Crystal record: Cr10FeCo (I4/mmm)

Cr10FeCo was modelled from Nb5Fe (P4/mmm) by replacing 50% of the Fe by Co in an ordered pattern, then replacing Nb by Cr. Under r2SCAN, the cell relaxed in another spin state than its last run found. The relaxed state has a net moment of 4.8 μB per cell, against 5.2, and lies 1.426 eV per cell higher. The last r2SCAN run on this cell left a force of 0.86 eV/Å and a stress of 15.3 GPa, so it isn't at rest in the electronic state that this run found. That state may be a false one, with values that are far off.

The geometry is from r2SCAN (VASP, 500 eV cutoff) under symmetry constraints. Values from PBEsol (Quantum ESPRESSO) and the machine-learned potential SevenNet-0 follow a separate relaxation.

Computing times, on virtual CPUs of a shared Intel Xeon server
Method | k-points | One run
r2SCAN (VASP) | 7×7×7 | not given
PBEsol (Quantum ESPRESSO) | 7×7×7 | 7.8 min on 16 CPUs
SevenNet-0 | n/a | under 1 s on 1 CPU
One run is the wall time to compute the 12-atom cell from scratch, at fixed geometry with those k-points, plus any analysis of its bands, orbitals and charges, which differs between methods.

r2SCAN tends to overstate a metal's moments. The density of states is a broadened average over interpolated bands, and can be 20% or more from the value at the Fermi level itself. The spins were started parallel, and another order may lie lower.

Property | Method and value
Formation energy (eV/atom) | PBEsol gives 0.084, SevenNet-0 gives 0.006
Spin moment per atom (μB) | PBEsol gives 0.35
Volume per atom (Å³) | PBEsol gives 11.08, SevenNet-0 gives 11.64
Bulk modulus (GPa) | SevenNet-0 gives 237
Density of states within 0.4 eV of E_F (states/eV per atom) | PBEsol gives 1.02

At 0 K, SevenNet-0 finds it unstable, with imaginary vibration at the zone centre (down to 66i cm⁻¹). In r2SCAN it is unstable against its elements.

The crystal is tetragonal (I4/mmm). Its primitive cell in extended XYZ format, in Å:
12
Lattice="-2.8291 2.8291 0 -2.8291 -2.8291 0 2.8291 0 8.4261" pbc="T T T"
Co -1.415 -1.415 4.213
Fe -1.415 1.415 4.213
Cr 0 0 0
Cr -2.829 0 0
Cr 0 0 2.779
Cr -2.829 0 2.779
Cr 0 0 5.647
Cr -2.829 0 5.647
Cr -1.415 -1.415 1.424
Cr -1.415 1.415 1.406
Cr -1.415 -1.415 7.002
Cr -1.415 1.415 7.02